Computed properties of CsRbCd8As6 (P2/m)

CsRbCd8As6 was built from RbCd4As3 (R-3m) by replacing 50% of the Rb by Cs in an ordered pattern.

Structure relaxed by PBEsol in the program VASP. Relaxed separately: the machine-learned potential PET-OMAD-S.

Computing times, on virtual CPUs of a shared server
Method | k-points | One run
PBEsol (VASP) | 8×5×3 | 3 min on 6 CPUs
r2SCAN+D3(BJ) (VASP) | 8×5×3 | 4.8 min on 12 CPUs
PET-OMAD-S | n/a | under 1 s on 1 CPU
One run is the wall time to compute the 16-atom cell from scratch, at fixed geometry with those k-points, plus any analysis of its bands, orbitals and charges, which differs between methods.

The density of states is a broadened average over interpolated bands, and can be 20% or more from the value at the Fermi level itself.

The crystal is monoclinic (P2/m). Its primitive cell in extended XYZ format, in Å:
16
Lattice="-2.24 -3.8797 0 -6.7154 3.8771 0.0036 2.2434 -1.2952 -12.4288" pbc="T T T"
As -0.003 0.001 -8.666
As -4.461 -0.011 -8.645
As -4.469 2.58 -3.759
As -2.251 -1.287 -3.78
As 0 0 0
As -4.478 -0.001 0.002
Cs 0.002 -2.587 -6.214
Rb -2.236 1.291 -6.213
Cd -0.002 0.001 -3.152
Cd -4.482 0.001 -3.123
Cd -4.47 2.581 -9.273
Cd -2.23 -1.299 -9.303
Cd 0.005 -0.003 -11.307
Cd -4.47 -0.006 -11.292
Cd -4.477 2.585 -1.118
Cd -2.242 -1.292 -1.133

At 0 K, PET-OMAD-S finds no imaginary vibration in a supercell of 32 atoms.

Method | Formation energy (eV/atom) | Volume per atom (Å³) | Bulk modulus (GPa) | Density of states within 0.4 eV of E_F (states/eV per atom)
PBEsol | −0.209 | 26.98 | n/a | 0.08
PET-OMAD-S | −0.212 | 26.96 | 37 | n/a

It has no band gap in PBEsol.